Relaxed structures: Ge2As2Te5

Biaxial strain was applied to Ge2As2Te5 in the (10-10) plane. Positive strain is tensile. The atoms and the rest of the lattice relaxed, so that the only stress is the imposed one.

Ge2As2Te5 (P-3m1), relaxed in LDA (VASP):
{"group": "P-3m1", "cell": {"a": 4.084, "c": 16.272}, "sites": [["As", "2c", 0, 0, 0.3228], ["Ge", "2d", "1/3", "2/3", 0.107], ["Te", "1a", 0, 0, 0], ["Te", "2d", "1/3", "2/3", 0.4176], ["Te", "2d", "1/3", "2/3", 0.7884]]}

Ge2As2Te5 (P-3m1), -0.8% biaxial strain in the (10-10) plane, relaxed in r2SCAN+rVV10 (our DFT code):
{"group": "C2/m", "cell": {"a": 7.156, "b": 4.079, "c": 16.724, "beta": 90.34}, "sites": [["As", "4i", 0.0007, 0, 0.6822], ["Ge", "4i", 0.1669, 0.5, 0.8948], ["Te", "2a", 0, 0, 0], ["Te", "4i", 0.1665, 0.5, 0.5904], ["Te", "4i", 0.1667, 0.5, 0.2071]]}

Ge2As2Te5 (P-3m1), -0.8% biaxial strain in the (10-10) plane, relaxed in rVV10 (our DFT code):
{"group": "C2/m", "cell": {"a": 7.353, "b": 4.19, "c": 16.786, "beta": 90.32}, "sites": [["As", "4i", 0.0002, 0, 0.6757], ["Ge", "4i", 0.1668, 0.5, 0.8928], ["Te", "2a", 0, 0, 0], ["Te", "4i", 0.1664, 0.5, 0.5832], ["Te", "4i", 0.1669, 0.5, 0.2118]]}

Ge2As2Te5 (P-3m1), -1.6% biaxial strain in the (10-10) plane, relaxed in r2SCAN+rVV10 (our DFT code):
{"group": "C2/m", "cell": {"a": 7.189, "b": 4.046, "c": 16.59, "beta": 90.65}, "sites": [["As", "4i", 0.002, 0, 0.6809], ["Ge", "4i", 0.1674, 0.5, 0.8943], ["Te", "2a", 0, 0, 0], ["Te", "4i", 0.1665, 0.5, 0.208], ["Te", "4i", 0.1668, 0.5, 0.5883]]}

Ge2As2Te5 (P-3m1), -1.6% biaxial strain in the (10-10) plane, relaxed in rVV10 (our DFT code):
{"group": "C2/m", "cell": {"a": 7.397, "b": 4.156, "c": 16.651, "beta": 90.69}, "sites": [["As", "4i", 0.0003, 0, 0.6749], ["Ge", "4i", 0.1669, 0.5, 0.8925], ["Te", "2a", 0, 0, 0], ["Te", "4i", 0.166, 0.5, 0.5818], ["Te", "4i", 0.1671, 0.5, 0.2124]]}

Ge2As2Te5 (P-3m1), -2.4% biaxial strain in the (10-10) plane, relaxed in r2SCAN+rVV10 (our DFT code):
{"group": "C2/m", "cell": {"a": 7.225, "b": 4.013, "c": 16.455, "beta": 90.98}, "sites": [["As", "4i", 0.0031, 0, 0.6796], ["Ge", "4i", 0.1677, 0.5, 0.8939], ["Te", "2a", 0, 0, 0], ["Te", "4i", 0.1664, 0.5, 0.2089], ["Te", "4i", 0.167, 0.5, 0.5863]]}

Ge2As2Te5 (P-3m1), -2.4% biaxial strain in the (10-10) plane, relaxed in rVV10 (our DFT code):
{"group": "C2/m", "cell": {"a": 7.44, "b": 4.123, "c": 16.516, "beta": 91.03}, "sites": [["As", "4i", 0.0001, 0, 0.6741], ["Ge", "4i", 0.1668, 0.5, 0.8923], ["Te", "2a", 0, 0, 0], ["Te", "4i", 0.1657, 0.5, 0.5805], ["Te", "4i", 0.1673, 0.5, 0.2129]]}

Ge2As2Te5 (P-3m1), -2.4% biaxial strain in the (10-10) plane, relaxed in LDA (VASP):
{"group": "C2/m", "cell": {"a": 7.205, "b": 3.986, "c": 15.882, "beta": 91.05}, "sites": [["As", "4i", 0.0002, 0, 0.3254], ["Ge", "4i", 0.1662, 0.5, 0.8922], ["Te", "2a", 0, 0, 0], ["Te", "4i", 0.1658, 0.5, 0.5779], ["Te", "4i", 0.1666, 0.5, 0.2132]]}

Ge2As2Te5 (P-3m1), -2.4% biaxial strain in the (10-10) plane, other dimensions held, relaxed in r2SCAN+rVV10 (our DFT code):
{"group": "C2/m", "cell": {"a": 7.122, "b": 4.013, "c": 16.455, "beta": 90.0}, "sites": [["As", "4i", 0.0078, 0, 0.3205], ["Ge", "4i", 0.1692, 0.5, 0.1061], ["Te", "2a", 0, 0, 0], ["Te", "4i", 0.1633, 0.5, 0.791], ["Te", "4i", 0.1735, 0.5, 0.4143]]}

Ge2As2Te5 (P-3m1), -2.4% biaxial strain in the (10-10) plane, other dimensions held, relaxed in rVV10 (our DFT code):
{"group": "C2/m", "cell": {"a": 7.316, "b": 4.123, "c": 16.515, "beta": 90.0}, "sites": [["As", "4i", 0.003, 0, 0.3257], ["Ge", "4i", 0.1676, 0.5, 0.1076], ["Te", "2a", 0, 0, 0], ["Te", "4i", 0.1656, 0.5, 0.7872], ["Te", "4i", 0.1701, 0.5, 0.4199]]}
